Relaxed structures: Cr3WSb8

Biaxial strain was applied to Cr3WSb8 in the (110) plane. Positive strain is tensile. The atoms and the rest of the lattice relaxed, so that the only stress is the imposed one.

Cr3WSb8 (P422), spin-polarized, relaxed in optPBE-vdW (VASP):
{"group": "P422", "cell": {"a": 6.635, "c": 5.843}, "sites": [["Cr", "1b", 0, 0, 0.5], ["Cr", "1c", 0.5, 0.5, 0], ["Cr", "1d", 0.5, 0.5, 0.5], ["Sb", "8p", 0.1601, 0.3447, 0.2424], ["W", "1a", 0, 0, 0]]}

Cr3WSb8 (P422), spin-polarized, relaxed in r2SCAN+rVV10 (our DFT code):
{"group": "P422", "cell": {"a": 6.59, "c": 5.934}, "sites": [["Cr", "1b", 0, 0, 0.5], ["Cr", "1c", 0.5, 0.5, 0], ["Cr", "1d", 0.5, 0.5, 0.5], ["Sb", "8p", 0.1513, 0.3399, 0.2439], ["W", "1a", 0, 0, 0]]}

Cr3WSb8 (P422), -1.2% biaxial strain in the (110) plane, spin-polarized, relaxed in r2SCAN (our DFT code):
{"group": "C222", "cell": {"a": 9.253, "b": 9.432, "c": 5.907}, "sites": [["Cr", "2b", 0, 0.5, 0], ["Cr", "2c", 0, 0.5, 0.5], ["Cr", "2d", 0, 0, 0.5], ["Sb", "8l", 0.0937, 0.245, 0.7568], ["Sb", "8l", 0.2461, 0.0949, 0.2442], ["W", "2a", 0, 0, 0]]}

Cr3WSb8 (P422), -1.2% biaxial strain in the (110) plane, spin-polarized, relaxed in PBEsol (our DFT code):
{"group": "C222", "cell": {"a": 9.041, "b": 9.211, "c": 5.648}, "sites": [["Cr", "2b", 0, 0.5, 0], ["Cr", "2c", 0, 0.5, 0.5], ["Cr", "2d", 0, 0, 0.5], ["Sb", "8l", 0.0914, 0.2532, 0.7545], ["Sb", "8l", 0.2464, 0.4076, 0.2454], ["W", "2a", 0, 0, 0]]}

Cr3WSb8 (P422), -1.2% biaxial strain in the (110) plane, spin-polarized, relaxed in optPBE-vdW (VASP):
{"group": "C222", "cell": {"a": 9.269, "b": 9.448, "c": 5.775}, "sites": [["Cr", "2b", 0, 0.5, 0], ["Cr", "2c", 0, 0.5, 0.5], ["Cr", "2d", 0, 0, 0.5], ["Sb", "8l", 0.0919, 0.2523, 0.7567], ["Sb", "8l", 0.2471, 0.4072, 0.2433], ["W", "2a", 0, 0, 0]]}

Cr3WSb8 (P422), -1.2% biaxial strain in the (110) plane, spin-polarized, relaxed in r2SCAN+rVV10 (our DFT code):
{"group": "C222", "cell": {"a": 9.205, "b": 9.386, "c": 5.865}, "sites": [["Cr", "2b", 0, 0.5, 0], ["Cr", "2c", 0, 0.5, 0.5], ["Cr", "2d", 0, 0, 0.5], ["Sb", "8l", 0.0936, 0.2459, 0.7563], ["Sb", "8l", 0.2469, 0.0949, 0.245], ["W", "2a", 0, 0, 0]]}

Cr3WSb8 (P422), -1.2% biaxial strain in the (110) plane, spin-polarized, relaxed in HSE06 (our DFT code):
{"group": "C222", "cell": {"a": 9.317, "b": 9.509, "c": 5.849}, "sites": [["Cr", "2b", 0, 0.5, 0], ["Cr", "2c", 0, 0.5, 0.5], ["Cr", "2d", 0, 0, 0.5], ["Sb", "8l", 0.0946, 0.243, 0.7589], ["Sb", "8l", 0.2444, 0.096, 0.2418], ["W", "2a", 0, 0, 0]]}

Cr3WSb8 (P422), -2.4% biaxial strain in the (110) plane, spin-polarized, relaxed in r2SCAN (our DFT code):
{"group": "C222", "cell": {"a": 9.14, "b": 9.513, "c": 5.835}, "sites": [["Cr", "2b", 0, 0.5, 0], ["Cr", "2c", 0, 0.5, 0.5], ["Cr", "2d", 0, 0, 0.5], ["Sb", "8l", 0.0929, 0.2454, 0.7573], ["Sb", "8l", 0.2475, 0.0955, 0.2454], ["W", "2a", 0, 0, 0]]}

Cr3WSb8 (P422), -2.4% biaxial strain in the (110) plane, spin-polarized, relaxed in PBEsol (our DFT code):
{"group": "C222", "cell": {"a": 8.931, "b": 9.275, "c": 5.579}, "sites": [["Cr", "2b", 0, 0.5, 0], ["Cr", "2c", 0, 0.5, 0.5], ["Cr", "2d", 0, 0, 0.5], ["Sb", "8l", 0.0908, 0.253, 0.7526], ["Sb", "8l", 0.2462, 0.4072, 0.2472], ["W", "2a", 0, 0, 0]]}

Cr3WSb8 (P422), -2.4% biaxial strain in the (110) plane, spin-polarized, relaxed in optPBE-vdW (VASP):
{"group": "C222", "cell": {"a": 9.157, "b": 9.523, "c": 5.705}, "sites": [["Cr", "2b", 0, 0.5, 0], ["Cr", "2c", 0, 0.5, 0.5], ["Cr", "2d", 0, 0, 0.5], ["Sb", "8l", 0.0914, 0.2522, 0.7555], ["Sb", "8l", 0.2467, 0.4067, 0.2444], ["W", "2a", 0, 0, 0]]}

Cr3WSb8 (P422), -2.4% biaxial strain in the (110) plane, spin-polarized, relaxed in r2SCAN+rVV10 (our DFT code):
{"group": "C222", "cell": {"a": 9.093, "b": 9.463, "c": 5.794}, "sites": [["Cr", "2b", 0, 0.5, 0], ["Cr", "2c", 0, 0.5, 0.5], ["Cr", "2d", 0, 0, 0.5], ["Sb", "8l", 0.0928, 0.2463, 0.7567], ["Sb", "8l", 0.2482, 0.0954, 0.2461], ["W", "2a", 0, 0, 0]]}

Cr3WSb8 (P422), -2.4% biaxial strain in the (110) plane, spin-polarized, relaxed in HSE06 (our DFT code):
{"group": "C222", "cell": {"a": 9.204, "b": 9.59, "c": 5.778}, "sites": [["Cr", "2b", 0, 0.5, 0], ["Cr", "2c", 0, 0.5, 0.5], ["Cr", "2d", 0, 0, 0.5], ["Sb", "8l", 0.0938, 0.2426, 0.7583], ["Sb", "8l", 0.2454, 0.0966, 0.2436], ["W", "2a", 0, 0, 0]]}

Cr3WSb8 (P422), -3.6% biaxial strain in the (110) plane, spin-polarized, relaxed in r2SCAN (our DFT code):
{"group": "C222", "cell": {"a": 9.028, "b": 9.6, "c": 5.763}, "sites": [["Cr", "2b", 0, 0.5, 0], ["Cr", "2c", 0, 0.5, 0.5], ["Cr", "2d", 0, 0, 0.5], ["Sb", "8l", 0.092, 0.2455, 0.7571], ["Sb", "8l", 0.2486, 0.0958, 0.2467], ["W", "2a", 0, 0, 0]]}

Cr3WSb8 (P422), -3.6% biaxial strain in the (110) plane, spin-polarized, relaxed in PBEsol (our DFT code):
{"group": "C222", "cell": {"a": 8.821, "b": 9.339, "c": 5.511}, "sites": [["Cr", "2b", 0, 0.5, 0], ["Cr", "2c", 0, 0.5, 0.5], ["Cr", "2d", 0, 0, 0.5], ["Sb", "8l", 0.09, 0.253, 0.7507], ["Sb", "8l", 0.246, 0.4069, 0.2494], ["W", "2a", 0, 0, 0]]}

Cr3WSb8 (P422), -3.6% biaxial strain in the (110) plane, spin-polarized, relaxed in optPBE-vdW (VASP):
{"group": "C222", "cell": {"a": 9.044, "b": 9.605, "c": 5.635}, "sites": [["Cr", "2b", 0, 0.5, 0], ["Cr", "2c", 0, 0.5, 0.5], ["Cr", "2d", 0, 0, 0.5], ["Sb", "8l", 0.0907, 0.2521, 0.754], ["Sb", "8l", 0.2463, 0.4064, 0.2457], ["W", "2a", 0, 0, 0]]}

Cr3WSb8 (P422), -3.6% biaxial strain in the (110) plane, spin-polarized, relaxed in r2SCAN+rVV10 (our DFT code):
{"group": "C222", "cell": {"a": 8.981, "b": 9.544, "c": 5.722}, "sites": [["Cr", "2b", 0, 0.5, 0], ["Cr", "2c", 0, 0.5, 0.5], ["Cr", "2d", 0, 0, 0.5], ["Sb", "8l", 0.092, 0.2466, 0.7565], ["Sb", "8l", 0.2493, 0.0959, 0.2471], ["W", "2a", 0, 0, 0]]}

Cr3WSb8 (P422), -3.6% biaxial strain in the (110) plane, spin-polarized, relaxed in HSE06 (our DFT code):
{"group": "C222", "cell": {"a": 9.091, "b": 9.681, "c": 5.707}, "sites": [["Cr", "2b", 0, 0.5, 0], ["Cr", "2c", 0, 0.5, 0.5], ["Cr", "2d", 0, 0, 0.5], ["Sb", "8l", 0.0929, 0.2424, 0.758], ["Sb", "8l", 0.2466, 0.0972, 0.245], ["W", "2a", 0, 0, 0]]}

Cr3WSb8 (P422), -3.6% biaxial strain in the (110) plane, other dimensions held, spin-polarized, relaxed in r2SCAN (our DFT code):
{"group": "C222", "cell": {"a": 9.028, "b": 9.365, "c": 5.763}, "sites": [["Cr", "2b", 0, 0.5, 0], ["Cr", "2c", 0, 0.5, 0.5], ["Cr", "2d", 0, 0, 0.5], ["Sb", "8l", 0.092, 0.2514, 0.7591], ["Sb", "8l", 0.2476, 0.4058, 0.2412], ["W", "2a", 0, 0, 0]]}

Cr3WSb8 (P422), -3.6% biaxial strain in the (110) plane, other dimensions held, spin-polarized, relaxed in PBEsol (our DFT code):
{"group": "C222", "cell": {"a": 8.821, "b": 9.151, "c": 5.511}, "sites": [["Cr", "2b", 0, 0.5, 0], ["Cr", "2c", 0, 0.5, 0.5], ["Cr", "2d", 0, 0, 0.5], ["Sb", "8l", 0.0901, 0.2536, 0.7489], ["Sb", "8l", 0.246, 0.4078, 0.252], ["W", "2a", 0, 0, 0]]}

Cr3WSb8 (P422), -3.6% biaxial strain in the (110) plane, other dimensions held, spin-polarized, relaxed in optPBE-vdW (VASP):
{"group": "C222", "cell": {"a": 9.044, "b": 9.382, "c": 5.635}, "sites": [["Cr", "2b", 0, 0.5, 0], ["Cr", "2c", 0, 0.5, 0.5], ["Cr", "2d", 0, 0, 0.5], ["Sb", "8l", 0.0913, 0.2529, 0.7535], ["Sb", "8l", 0.2462, 0.4068, 0.2461], ["W", "2a", 0, 0, 0]]}

Cr3WSb8 (P422), -3.6% biaxial strain in the (110) plane, other dimensions held, spin-polarized, relaxed in r2SCAN+rVV10 (our DFT code):
{"group": "C222", "cell": {"a": 8.981, "b": 9.317, "c": 5.722}, "sites": [["Cr", "2b", 0, 0.5, 0], ["Cr", "2c", 0, 0.5, 0.5], ["Cr", "2d", 0, 0, 0.5], ["Sb", "8l", 0.092, 0.2518, 0.7583], ["Sb", "8l", 0.2472, 0.4058, 0.2418], ["W", "2a", 0, 0, 0]]}

Cr3WSb8 (P422), -3.6% biaxial strain in the (110) plane, other dimensions held, spin-polarized, relaxed in HSE06 (our DFT code) (doubtful):
{"group": "C222", "cell": {"a": 9.091, "b": 9.43, "c": 5.707}, "sites": [["Cr", "2b", 0, 0.5, 0], ["Cr", "2c", 0, 0.5, 0.5], ["Cr", "2d", 0, 0, 0.5], ["Sb", "8l", 0.0938, 0.2451, 0.7571], ["Sb", "8l", 0.2473, 0.0964, 0.2442], ["W", "2a", 0, 0, 0]]}
